Magnetic moments of SrAgMnF6 (C2/c)

The starting structure is that of LiSrCrF6 (P-31c), with Cr replaced by Mn, and Li replaced by Ag.

VASP relaxed the atoms and the lattice in PBE+U, with PBE PAW potentials (F, Mn_pv, Sr_sv, Ag), a 520 eV cutoff, Gaussian smearing of 0.05 eV, U = 3.9 eV on Mn d and 5×5×2 k-points along the computed cell's own vectors. r2SCAN was run once at that geometry, with no U, from the same starting spins. The spins are collinear and spin–orbit coupling is left out, so no moment has an orbital part. An atom's moment is the part within a sphere round it, so the atoms' moments needn't add up to the cell's. In a test, such moments on V to Ni lay typically 0.2 to 0.4 μB from measured ordered moments. In a test, a search of spin orders like the one below ended with antiparallel spins for three in four known antiferromagnets, and with parallel ones for seven in eight ferromagnets.

Computing times, on virtual CPUs of a shared server
Method | k-points | Work | Runs | Total CPU time
PBE+U (VASP) | 5×5×2 | 1 cell of 18 atoms, relaxed | 21 | 13 h
r2SCAN (VASP) | 5×5×2 | 1 cell of 18 atoms, fixed geometry | 1 | 2.3 h
A total includes any relaxation, mostly from another method's geometry, and further runs for band edges, spin states, other properties or references, whose cells and meshes can differ.

The PBE+U formation energy is against the pure elements, each relaxed by the same method but with no U on Mn. It includes the fitted corrections of Wang et al. (2021) that the Materials Project uses: −0.462 eV for each F and −1.668 eV for each Mn. In a test on known compounds, such values lay typically 0.05 eV per atom from measured enthalpies, and over 0.18 in one case of ten. It doesn't show whether the crystal is stable against other compounds.

Property | Method and value
Net spin moment of the 18-atom cell | PBE+U gives 8.00 μB, r2SCAN gives 8.00 μB
Formation energy | PBE+U gives −2.911 eV/atom
Volume | PBE+U gives 16.46 Å³ per atom

In PBE+U the state given has parallel spins, and a gap at the computed k-points. Its spins started with sizes of 5 μB on Mn. The crystal was first relaxed from a start with parallel spins, and one other pattern of signs was then tried at that geometry. The first state was taken further. The other had antiparallel spins that cancel, and lay 7 meV per atom of Mn above it. So small a difference leaves the true order open. While the symmetry was kept, the lowest of these states had partly filled d levels and no gap. So it was relaxed again with no symmetry, which lets the d orbitals fill otherwise. That lowered it by 43 meV per atom, and gave the structure and values here. The orders weren't compared again. Any distortions of under 0.02 Å were then averaged out. The crystal started in the space group P-31c and ended in C2/c. That change may belong to this one state at 0 K, and need not be seen in a sample.

The crystal is monoclinic, C2/c (No. 15), with a = 5.965 Å, b = 9.909 Å, c = 10.032 Å, β = 92.6°. These and the sites are of the conventional cell, and the computed one has 18 atoms.

Element | Site | Position | Spin moment in PBE+U (μB) | Spin moment in r2SCAN (μB)
F | 8f | 0.3783, 0.1956, 0.1368 | −0.01 | 0.01
F | 8f | 0.2093, 0.3477, 0.3643 | 0.04 | 0.06
F | 8f | 0.3579, 0.4698, 0.1393 | −0.01 | 0.00
Mn | 4e | 0, 0.1658, 3/4 | 3.85 | 3.77
Sr | 4b | 0, 1/2, 0 | 0.00 | 0.00
Ag | 4e | 0, 0.1770, 1/4 | −0.01 | −0.01